Computed properties of TiRh2Al (I4/mmm)

This crystal was built from TiIr2Al (I4/mmm) by replacing Ir by Rh.

Our DFT code relaxed the cell in r2SCAN, with our DFT code's soft PAW datasets, plane waves to 500 eV, Gaussian smearing of 0.1 eV. A copy was also relaxed with PBEsol (our DFT code).

Computing times, on virtual CPUs of a shared AMD EPYC server
Method | k-points | One run
r2SCAN (our DFT code) | 12×12×12 | 40 s on 1 CPU
PBEsol (our DFT code) | 12×12×12 | 21 s on 1 CPU
OFR2 (VASP) | 12×12×12 | not given
r2SCAN+SOC (our DFT code) | 12×12×12 | 62 s on 1 CPU
HSEsol+SOC (our DFT code) | 10×10×10 | 1.9 min on 16 CPUs
One run is the wall time to compute the 4-atom cell from scratch, at fixed geometry with those k-points, plus any analysis of its bands, orbitals and charges, which differs between methods.

The plasma energy is the unscreened one, from the bands' slopes on the Fermi surface, which was sampled on a fine grid of its own, and not on the k-mesh. It is not the plasmon's energy, which is shifted by transitions between bands. Among metals that have been measured, Drude fits to optical data mostly come within 10% of such values for simple and noble metals. They are up to about 40% lower for transition metals and their compounds, and lower still for strongly correlated ones. The mean over directions is a root mean square, and can be far from the value in any one direction: here the values in the basal plane and along c differ by a factor of up to 4.4. The resistivity is only the part that phonons cause in a perfect, ordered crystal, by the Boltzmann equation with harmonic phonons and no thermal expansion. In tests, half of 74 compounds measured 1.1 to 2 times r2SCAN's value, or 1.2 to 2.1 times PBEsol's, in part from their defects. A quarter measured more, carbides often several times as much, and a few about a third less than was computed. The mean over directions is the inverse of the mean conductivity, and is near a polycrystal's value.

The crystal is tetragonal (I4/mmm). Its primitive cell in POSCAR format:
TiRh2Al
1.0
-2.0664 2.0664 3.2844
2.0664 -2.0664 3.2844
2.0664 2.0664 -3.2844
Al Ti Rh
1 1 2
Direct
0.5 0.5 0
0 0 0
0.75 0.25 0.5
0.25 0.75 0.5

Method | Formation energy (eV/atom) | Volume per atom (Å³) | Resistivity from phonons at 300 K (mean over directions), in μΩ cm | Drude plasma energy (mean over directions), in eV
r2SCAN | −1.083 | 14.02 | n/a | 4.39
PBEsol | −1.005 | 13.85 | 28.2 | 4.33

It has no band gap in r2SCAN, and the states at the Fermi level are mainly Rh d and Ti d. It has none in HSEsol+SOC either.

At 0 K, PBEsol finds no imaginary vibration in a supercell of 500 atoms.